Nb2W3C2N3 (P3m1)

The starting structure is that of WN (P-6m2), with 2/5 of the N replaced by C and 2/5 of the W replaced by Nb in one ordered arrangement.

Structure relaxed by PBEsol in the program VASP. Relaxed separately: the machine-learned potential PET-OMat-S.

Computing times, on virtual CPUs of a shared server
Method | k-points | One run
PBEsol (VASP) | 13×13×2 | not given
MS2 (GPAW) | 13×13×2 | 4.6 min on 8 CPUs
PET-OMat-S | n/a | under 1 s on 1 CPU
One run is the wall time to compute the 10-atom cell from scratch, at fixed geometry with those k-points, plus any analysis of its bands, orbitals and charges, which differs between methods.

The density of states is a broadened average over interpolated bands, and can be 20% or more from the value at the Fermi level itself. The formation energy's elemental references include diamond-cubic C. The k-mesh alone can make changes of about 3% in the density of states, so its trend here is hardly resolved.

Formation energy (eV/atom): PBEsol gives −0.605, PET-OMat-S gives −0.485
Bulk modulus (GPa): PET-OMat-S gives 337
Density of states within 0.4 eV of E_F (states/eV per atom): PBEsol gives 0.29

At 0 K, PET-OMat-S finds no imaginary vibration in a supercell of 40 atoms.

data_Nb2W3C2N3
_symmetry_space_group_name_H-M 'P3m1'
_symmetry_Int_Tables_number 156
_cell_length_a 2.913
_cell_length_b 2.913
_cell_length_c 14.23
_cell_angle_alpha 90
_cell_angle_beta 90
_cell_angle_gamma 120
loop_
_atom_site_label
_atom_site_fract_x
_atom_site_fract_y
_atom_site_fract_z
C1 0 0 0.6067
C2 0 0 0.3918
N1 0 0 0.0044
N2 0 0 0.8001
N3 0 0 0.1972
Nb1 0.3333 0.6667 0.9012
Nb2 0.3333 0.6667 0.4996
W1 0.3333 0.6667 0.7008
W2 0.3333 0.6667 0.2984
W3 0.3333 0.6667 0.0998